Relaxed structures: In3AlN4

In In3AlN4, one Al atom in 4 was replaced by Si, Zn or Ge. All runs used one cell of 32 atoms, in which the atoms and the lattice relaxed.

Si substituting for Al in In3AlN4 (P3m1), 1 in 4, relaxed in PBE (Quantum ESPRESSO):
{"group": "P3m1", "cell": {"a": 6.916, "c": 11.378}, "sites": [["Al", "3d", 0.0126, 0.5063, 0.7558], ["In", "1a", 0, 0, 0.2493], ["In", "1b", "1/3", "2/3", 0.5105], ["In", "1b", "1/3", "2/3", 0.994], ["In", "3d", 0.3298, 0.1649, 0.5123], ["In", "3d", 0.3344, 0.1672, 0.9888], ["In", "3d", 0.5008, 0.0016, 0.2516], ["N", "1a", 0, 0, 0.4402], ["N", "1a", 0, 0, 0.9105], ["N", "1b", "1/3", "2/3", 0.1836], ["N", "1b", "1/3", "2/3", 0.708], ["N", "3d", 0.0014, 0.5007, 0.9194], ["N", "3d", 0.308, 0.154, 0.7109], ["N", "3d", 0.3332, 0.1666, 0.1789], ["N", "3d", 0.5009, 0.0018, 0.445], ["Si", "1a", 0, 0, 0.7557]]}

Zn substituting for Al in In3AlN4 (P3m1), 1 in 4, spin-polarized, relaxed in PBE (Quantum ESPRESSO):
{"group": "P3m1", "cell": {"a": 6.957, "c": 11.322}, "sites": [["Al", "3d", 0.5033, 0.0067, 0.7521], ["In", "1a", 0, 0, 0.251], ["In", "1b", "1/3", "2/3", 0.5147], ["In", "1b", "1/3", "2/3", 0.9861], ["In", "3d", 0.001, 0.5005, 0.2509], ["In", "3d", 0.3341, 0.167, 0.9889], ["In", "3d", 0.3346, 0.1673, 0.5146], ["N", "1a", 0, 0, 0.4439], ["N", "1a", 0, 0, 0.9297], ["N", "1b", "1/3", "2/3", 0.1799], ["N", "1b", "1/3", "2/3", 0.7091], ["N", "3d", 0.0011, 0.5005, 0.4425], ["N", "3d", 0.3343, 0.1671, 0.1826], ["N", "3d", 0.3552, 0.1776, 0.706], ["N", "3d", 0.5003, 0.0006, 0.9204], ["Zn", "1a", 0, 0, 0.7515]]}

Ge substituting for Al in In3AlN4 (P3m1), 1 in 4, relaxed in PBE (Quantum ESPRESSO):
{"group": "P3m1", "cell": {"a": 6.952, "c": 11.371}, "sites": [["Al", "3d", 0.0035, 0.5018, 0.7552], ["Ge", "1a", 0, 0, 0.7527], ["In", "1a", 0, 0, 0.2506], ["In", "1b", "1/3", "2/3", 0.5124], ["In", "1b", "1/3", "2/3", 0.9913], ["In", "3d", 0.0002, 0.5001, 0.2509], ["In", "3d", 0.3334, 0.1667, 0.5108], ["In", "3d", 0.3368, 0.1684, 0.9903], ["N", "1a", 0, 0, 0.4428], ["N", "1a", 0, 0, 0.9191], ["N", "1b", "1/3", "2/3", 0.182], ["N", "1b", "1/3", "2/3", 0.7092], ["N", "3d", 0.0005, 0.5002, 0.4432], ["N", "3d", 0.0012, 0.5006, 0.9204], ["N", "3d", 0.3333, 0.1667, 0.1809], ["N", "3d", 0.3374, 0.1687, 0.7083]]}
